CsRb3WSeO6 (P3)

CsRb3WSeO6 was built from Cs4WTeO6 (P3; itself made from Cs2TeO3 by substitution) by replacing Te by Se, then replacing 75% of the Cs by Rb in an ordered pattern.

Method
VASP relaxed the cell in LDA, with PBE PAW potentials (O, Se, Rb_sv, Cs_sv, W_sv), a 520 eV cutoff, Gaussian smearing of 0.02 eV. That geometry also served for LAK (VASP). A copy was also relaxed with the machine-learned potential PET-OMat-S+D3(BJ).

Computing times, on virtual CPUs of a shared server
Method | k-points | One run
LDA (VASP) | 4×4×3 | 1.9 min on 1 CPU
LAK (VASP) | 4×4×3 | 6.6 min on 1 CPU
PET-OMat-S+D3(BJ) | n/a | under 1 s on 1 CPU
One run is the wall time to compute the 12-atom cell from scratch, at fixed geometry with those k-points, plus any analysis of its bands, orbitals and charges, which differs between methods.

Spin-orbit coupling is left out of the properties listed below, though the crystal holds W.

Structure
The crystal is trigonal (P3). Its primitive cell in fractional coordinates:
a, b, c = 6.39, 6.39, 7.479 Å; α, β, γ = 90°, 90°, 120°
O 0.4093 0.3712 0.7782
O 0.7278 0.8154 0.2659
O 0.1846 0.9124 0.2659
O 0.0876 0.2722 0.2659
O 0.6288 0.0381 0.7782
O 0.9619 0.5907 0.7782
Se 0 0 0.165
Rb 0.3333 0.6667 0.0172
Rb 0 0 0.6193
Rb 0.6667 0.3333 0.2756
Cs 0.3333 0.6667 0.5081
W 0.6667 0.3333 0.7826

Properties
Property | Method and value
Band gap (eV) | LDA gives 2.34, LAK gives 3.01
Formation energy (eV/atom) | LDA gives −1.850
Volume per atom (Å³) | LDA gives 22.04, PET-OMat-S+D3(BJ) gives 24.22
Bulk modulus (GPa) | PET-OMat-S+D3(BJ) gives 21

In LDA the gap is nearly direct; the valence edge is mainly W d and W s; the conduction edge is mainly W d and O p.

Stability
At 0 K, PET-OMat-S+D3(BJ) finds a vibration that is very soft or unstable. Its LDA energy of mixing from Cs4WSeO6 and Rb4WSeO6 in the P3 structure is +8 meV/atom.